Relaxed structures: Hf3CN2

In Hf3CN2, every N atom was replaced by B or O. Each began in the structure of Hf3CN2, and the atoms and the lattice relaxed within its symmetry.

Hf3CN2 (I4/mmm), relaxed in BEEF-vdW (VASP):
{"group": "I4/mmm", "cell": {"a": 3.229, "c": 13.808}, "sites": [["C", "2b", 0, 0, 0.5], ["Hf", "2a", 0, 0, 0], ["Hf", "4e", 0, 0, 0.3371], ["N", "4e", 0, 0, 0.1694]]}

Hf3CN2 (I4/mmm), relaxed in rSCAN (VASP):
{"group": "I4/mmm", "cell": {"a": 3.208, "c": 13.714}, "sites": [["C", "2b", 0, 0, 0.5], ["Hf", "2a", 0, 0, 0], ["Hf", "4e", 0, 0, 0.3369], ["N", "4e", 0, 0, 0.1695]]}

Hf3CB2 (I4/mmm), relaxed in PBEsol (our DFT code):
{"group": "I4/mmm", "cell": {"a": 3.342, "c": 14.132}, "sites": [["B", "4e", 0, 0, 0.1668], ["C", "2b", 0, 0, 0.5], ["Hf", "2a", 0, 0, 0], ["Hf", "4e", 0, 0, 0.3375]]}

Hf3CB2 (I4/mmm), relaxed in BEEF-vdW (VASP):
{"group": "I4/mmm", "cell": {"a": 3.376, "c": 14.266}, "sites": [["B", "4e", 0, 0, 0.1666], ["C", "2b", 0, 0, 0.5], ["Hf", "2a", 0, 0, 0], ["Hf", "4e", 0, 0, 0.3374]]}

Hf3CB2 (I4/mmm), relaxed in rSCAN (VASP):
{"group": "I4/mmm", "cell": {"a": 3.364, "c": 14.206}, "sites": [["B", "4e", 0, 0, 0.1664], ["C", "2b", 0, 0, 0.5], ["Hf", "2a", 0, 0, 0], ["Hf", "4e", 0, 0, 0.3375]]}

Hf3CO2 (I4/mmm), relaxed in PBEsol (our DFT code) (doubtful: two programs disagree under PBEsol):
{"group": "I4/mmm", "cell": {"a": 3.219, "c": 13.666}, "sites": [["C", "2b", 0, 0, 0.5], ["Hf", "2a", 0, 0, 0], ["Hf", "4e", 0, 0, 0.3412], ["O", "4e", 0, 0, 0.1678]]}

Hf3CO2 (I4/mmm), relaxed in BEEF-vdW (VASP):
{"group": "I4/mmm", "cell": {"a": 3.252, "c": 13.923}, "sites": [["C", "2b", 0, 0, 0.5], ["Hf", "2a", 0, 0, 0], ["Hf", "4e", 0, 0, 0.345], ["O", "4e", 0, 0, 0.1718]]}

Hf3CO2 (I4/mmm), relaxed in rSCAN (VASP):
{"group": "I4/mmm", "cell": {"a": 3.221, "c": 13.749}, "sites": [["C", "2b", 0, 0, 0.5], ["Hf", "2a", 0, 0, 0], ["Hf", "4e", 0, 0, 0.3441], ["O", "4e", 0, 0, 0.1719]]}

Hf3CO2 (I4/mmm), held on the lattice of Hf3CN2, relaxed in r2SCAN (our DFT code):
{"group": "I4/mmm", "cell": {"a": 3.22, "c": 13.769}, "sites": [["C", "2b", 0, 0, 0.5], ["Hf", "2a", 0, 0, 0], ["Hf", "4e", 0, 0, 0.3445], ["O", "4e", 0, 0, 0.1725]]}

Hf3CO2 (I4/mmm), held on the lattice of Hf3CN2, relaxed in PBEsol (our DFT code):
{"group": "I4/mmm", "cell": {"a": 3.202, "c": 13.683}, "sites": [["C", "2b", 0, 0, 0.5], ["Hf", "2a", 0, 0, 0], ["Hf", "4e", 0, 0, 0.3382], ["O", "4e", 0, 0, 0.1645]]}

Hf3CO2 (I4/mmm), held on the lattice of Hf3CN2, relaxed in BEEF-vdW (VASP):
{"group": "I4/mmm", "cell": {"a": 3.229, "c": 13.807}, "sites": [["C", "2b", 0, 0, 0.5], ["Hf", "2a", 0, 0, 0], ["Hf", "4e", 0, 0, 0.3441], ["O", "4e", 0, 0, 0.1715]]}

Hf3CO2 (I4/mmm), held on the lattice of Hf3CN2, relaxed in rSCAN (VASP):
{"group": "I4/mmm", "cell": {"a": 3.208, "c": 13.715}, "sites": [["C", "2b", 0, 0, 0.5], ["Hf", "2a", 0, 0, 0], ["Hf", "4e", 0, 0, 0.3439], ["O", "4e", 0, 0, 0.1719]]}
